Relaxed structures: HfZrC2

In HfZrC2, one C atom in 32 was replaced by B, Cl or Ge. All runs used one cell of 64 atoms, in which the atoms and the lattice relaxed.

HfZrC2 (R-3m), relaxed in r2SCAN+rVV10:
{"group": "R-3m", "cell": {"a": 3.299, "c": 16.163}, "sites": [["C", "6c", 0, 0, 0.2487], ["Hf", "3b", 0, 0, 0.5], ["Zr", "3a", 0, 0, 0]]}

B substituting for C in HfZrC2 (R-3m), 1 in 32, relaxed in r2SCAN:
{"group": "R3m", "cell": {"a": 13.237, "c": 16.212}, "sites": [["B", "3a", 0, 0, 0.2492], ["C", "3a", 0, 0, 0.7513], ["C", "9b", 0.0001, 0.5001, 0.7514], ["C", "9b", 0.0832, 0.1665, 0.9152], ["C", "9b", 0.0837, 0.1673, 0.4186], ["C", "9b", 0.1664, 0.0832, 0.5823], ["C", "9b", 0.1667, 0.3334, 0.5821], ["C", "9b", 0.1673, 0.0836, 0.084], ["C", "18c", 0, 0.251, 0.2487], ["C", "18c", 0.0837, 0.417, 0.4179], ["Hf", "3a", 0, 0, 0.5], ["Hf", "9b", 0, 0.5, 0.5], ["Hf", "9b", 0.0847, 0.1694, 0.1654], ["Hf", "9b", 0.1665, 0.0832, 0.8332], ["Hf", "18c", 0.0006, 0.2503, 0.5003], ["Zr", "3a", 0, 0, 0.0001], ["Zr", "9b", 0, 0.5, 0], ["Zr", "9b", 0.0832, 0.1665, 0.6668], ["Zr", "9b", 0.1689, 0.0845, 0.3345], ["Zr", "18c", 0.0836, 0.4164, 0.6663]]}

B substituting for C in HfZrC2 (R-3m), 1 in 32, relaxed in PBEsol:
{"group": "R3m", "cell": {"a": 13.13, "c": 16.08}, "sites": [["B", "3a", 0, 0, 0.7508], ["C", "3a", 0, 0, 0.2488], ["C", "9b", 0, 0.5, 0.7511], ["C", "9b", 0.0832, 0.1665, 0.4176], ["C", "9b", 0.0836, 0.1672, 0.916], ["C", "9b", 0.1665, 0.0833, 0.0847], ["C", "9b", 0.1667, 0.3334, 0.5821], ["C", "9b", 0.1672, 0.0836, 0.5816], ["C", "18c", 0, 0.2497, 0.2489], ["C", "18c", 0.0825, 0.4158, 0.4179], ["Hf", "3a", 0, 0, 0.5], ["Hf", "9b", 0, 0.5, 0.5], ["Hf", "9b", 0.0833, 0.1665, 0.1667], ["Hf", "9b", 0.1694, 0.0847, 0.8346], ["Hf", "18c", 0.0836, 0.4164, 0.1664], ["Zr", "3a", 0, 0, 0.9999], ["Zr", "9b", 0.0845, 0.1691, 0.6654], ["Zr", "9b", 0.1665, 0.0833, 0.3333], ["Zr", "9b", 0.1667, 0.3333, 0.3334], ["Zr", "18c", 0.0005, 0.2503, 0.0003]]}

B substituting for C in HfZrC2 (R-3m), 1 in 32, relaxed in r2SCAN+rVV10:
{"group": "R3m", "cell": {"a": 13.21, "c": 16.18}, "sites": [["B", "3a", 0, 0, 0.2491], ["C", "3a", 0, 0, 0.7513], ["C", "9b", 0.0001, 0.5, 0.7514], ["C", "9b", 0.0832, 0.1665, 0.9152], ["C", "9b", 0.0837, 0.1673, 0.4186], ["C", "9b", 0.1664, 0.0832, 0.5823], ["C", "9b", 0.1667, 0.3334, 0.5821], ["C", "9b", 0.1673, 0.0836, 0.084], ["C", "18c", 0, 0.251, 0.2486], ["C", "18c", 0.0837, 0.417, 0.4179], ["Hf", "3a", 0, 0, 0.5], ["Hf", "9b", 0.0846, 0.1693, 0.1655], ["Hf", "9b", 0.1665, 0.0833, 0.8333], ["Hf", "9b", 0.1667, 0.3334, 0.8333], ["Hf", "18c", 0.0006, 0.2503, 0.5003], ["Zr", "3a", 0, 0, 0.0001], ["Zr", "9b", 0.0001, 0.5, 0], ["Zr", "9b", 0.0833, 0.1665, 0.6667], ["Zr", "9b", 0.1689, 0.0844, 0.3345], ["Zr", "18c", 0.0836, 0.4164, 0.6664]]}

Cl substituting for C in HfZrC2 (R-3m), 1 in 32, relaxed in r2SCAN:
{"group": "R3m", "cell": {"a": 13.28, "c": 16.266}, "sites": [["C", "3a", 0, 0, 0.7513], ["C", "9b", 0.0832, 0.1664, 0.4178], ["C", "9b", 0.0833, 0.1666, 0.9153], ["C", "9b", 0.1663, 0.0832, 0.085], ["C", "9b", 0.1664, 0.0832, 0.5823], ["C", "9b", 0.1667, 0.3334, 0.5821], ["C", "9b", 0.167, 0.3339, 0.0845], ["C", "18c", 0.0001, 0.2496, 0.2486], ["C", "18c", 0.0836, 0.4169, 0.4179], ["Cl", "3a", 0, 0, 0.2484], ["Hf", "3a", 0, 0, 0.5006], ["Hf", "9b", 0.0004, 0.5002, 0.4998], ["Hf", "9b", 0.0899, 0.1798, 0.1605], ["Hf", "9b", 0.1661, 0.083, 0.8331], ["Hf", "18c", 0.0022, 0.2511, 0.501], ["Zr", "3a", 0, 0, 0.9998], ["Zr", "9b", 0.0831, 0.1661, 0.667], ["Zr", "9b", 0.167, 0.334, 0.3334], ["Zr", "9b", 0.1785, 0.0892, 0.3397], ["Zr", "18c", 0.0844, 0.4156, 0.6655]]}

Cl substituting for C in HfZrC2 (R-3m), 1 in 32, relaxed in PBEsol:
{"group": "R3m", "cell": {"a": 13.171, "c": 16.131}, "sites": [["C", "3a", 0, 0, 0.7512], ["C", "9b", 0.0833, 0.1665, 0.4178], ["C", "9b", 0.0833, 0.1666, 0.9154], ["C", "9b", 0.1664, 0.0832, 0.0848], ["C", "9b", 0.1665, 0.0832, 0.5824], ["C", "9b", 0.1667, 0.3334, 0.5822], ["C", "9b", 0.1669, 0.3339, 0.0844], ["C", "18c", 0.0001, 0.2497, 0.2488], ["C", "18c", 0.0835, 0.4169, 0.4178], ["Cl", "3a", 0, 0, 0.2486], ["Hf", "3a", 0, 0, 0.5006], ["Hf", "9b", 0.0005, 0.5003, 0.4998], ["Hf", "9b", 0.0893, 0.1787, 0.161], ["Hf", "9b", 0.1662, 0.0831, 0.8331], ["Hf", "18c", 0.0018, 0.2509, 0.5008], ["Zr", "3a", 0, 0, 0.9997], ["Zr", "9b", 0.0831, 0.1662, 0.6669], ["Zr", "9b", 0.167, 0.3341, 0.3335], ["Zr", "9b", 0.1775, 0.0888, 0.3391], ["Zr", "18c", 0.0842, 0.4158, 0.6657]]}

Cl substituting for C in HfZrC2 (R-3m), 1 in 32, relaxed in r2SCAN+rVV10:
{"group": "R3m", "cell": {"a": 13.253, "c": 16.233}, "sites": [["C", "3a", 0, 0, 0.7513], ["C", "9b", 0.0832, 0.1664, 0.4178], ["C", "9b", 0.0833, 0.1666, 0.9153], ["C", "9b", 0.1663, 0.0832, 0.085], ["C", "9b", 0.1664, 0.0832, 0.5823], ["C", "9b", 0.1667, 0.3334, 0.5821], ["C", "9b", 0.167, 0.3339, 0.0845], ["C", "18c", 0.0001, 0.2496, 0.2486], ["C", "18c", 0.0836, 0.4169, 0.4179], ["Cl", "3a", 0, 0, 0.2484], ["Hf", "3a", 0, 0, 0.5006], ["Hf", "9b", 0.0004, 0.5002, 0.4998], ["Hf", "9b", 0.0898, 0.1796, 0.1606], ["Hf", "9b", 0.1661, 0.083, 0.8331], ["Hf", "18c", 0.0021, 0.251, 0.501], ["Zr", "3a", 0, 0, 0.9998], ["Zr", "9b", 0.0831, 0.1661, 0.667], ["Zr", "9b", 0.167, 0.334, 0.3334], ["Zr", "9b", 0.1783, 0.0891, 0.3396], ["Zr", "18c", 0.0843, 0.4156, 0.6656]]}

Ge substituting for C in HfZrC2 (R-3m), 1 in 32, relaxed in r2SCAN:
{"group": "R3m", "cell": {"a": 13.297, "c": 16.286}, "sites": [["C", "3a", 0, 0, 0.2487], ["C", "9b", 0.0001, 0.5, 0.7513], ["C", "9b", 0.0003, 0.5002, 0.2486], ["C", "9b", 0.0831, 0.1661, 0.4174], ["C", "9b", 0.0841, 0.1682, 0.9168], ["C", "9b", 0.1662, 0.0831, 0.085], ["C", "9b", 0.1681, 0.084, 0.5806], ["C", "18c", 0.0001, 0.2493, 0.2488], ["C", "18c", 0.0812, 0.4144, 0.4181], ["Ge", "3a", 0, 0, 0.7511], ["Hf", "3a", 0, 0, 0.4993], ["Hf", "9b", 0.083, 0.1659, 0.167], ["Hf", "9b", 0.167, 0.334, 0.8335], ["Hf", "9b", 0.178, 0.089, 0.8385], ["Hf", "18c", 0.0845, 0.4156, 0.1656], ["Zr", "3a", 0, 0, 0.0003], ["Zr", "9b", 0.0007, 0.5004, 0.9999], ["Zr", "9b", 0.0883, 0.1766, 0.6613], ["Zr", "9b", 0.166, 0.083, 0.333], ["Zr", "18c", 0.0021, 0.2511, 0.0011]]}

Ge substituting for C in HfZrC2 (R-3m), 1 in 32, relaxed in PBEsol:
{"group": "R3m", "cell": {"a": 13.19, "c": 16.153}, "sites": [["C", "3a", 0, 0, 0.2488], ["C", "9b", 0.0001, 0.5, 0.7511], ["C", "9b", 0.0003, 0.5002, 0.2487], ["C", "9b", 0.0831, 0.1662, 0.4174], ["C", "9b", 0.084, 0.1679, 0.9167], ["C", "9b", 0.1663, 0.0831, 0.0849], ["C", "9b", 0.1678, 0.0839, 0.5809], ["C", "18c", 0.0001, 0.2494, 0.2489], ["C", "18c", 0.0816, 0.4147, 0.418], ["Ge", "3a", 0, 0, 0.751], ["Hf", "3a", 0, 0, 0.4995], ["Hf", "9b", 0.083, 0.1661, 0.1669], ["Hf", "9b", 0.1669, 0.3338, 0.8335], ["Hf", "9b", 0.1779, 0.089, 0.8386], ["Hf", "18c", 0.0844, 0.4157, 0.1657], ["Zr", "3a", 0, 0, 0.0002], ["Zr", "9b", 0.0005, 0.5003, 0.9999], ["Zr", "9b", 0.0884, 0.1768, 0.6613], ["Zr", "9b", 0.1661, 0.083, 0.333], ["Zr", "18c", 0.0019, 0.251, 0.001]]}

Ge substituting for C in HfZrC2 (R-3m), 1 in 32, relaxed in r2SCAN+rVV10:
{"group": "R3m", "cell": {"a": 13.27, "c": 16.253}, "sites": [["C", "3a", 0, 0, 0.7513], ["C", "9b", 0.0831, 0.1662, 0.915], ["C", "9b", 0.084, 0.168, 0.4194], ["C", "9b", 0.1661, 0.0831, 0.5826], ["C", "9b", 0.1667, 0.3334, 0.5821], ["C", "9b", 0.1668, 0.3337, 0.0847], ["C", "9b", 0.1682, 0.0841, 0.0832], ["C", "18c", 0.0002, 0.2522, 0.2485], ["C", "18c", 0.0841, 0.4174, 0.4179], ["Ge", "3a", 0, 0, 0.2489], ["Hf", "3a", 0, 0, 0.5006], ["Hf", "9b", 0.0006, 0.5003, 0.4998], ["Hf", "9b", 0.0889, 0.1779, 0.1615], ["Hf", "9b", 0.166, 0.083, 0.833], ["Hf", "18c", 0.0022, 0.2511, 0.501], ["Zr", "3a", 0, 0, 0.9997], ["Zr", "9b", 0.083, 0.166, 0.667], ["Zr", "9b", 0.167, 0.334, 0.3335], ["Zr", "9b", 0.1766, 0.0883, 0.3387], ["Zr", "18c", 0.0843, 0.4156, 0.6656]]}
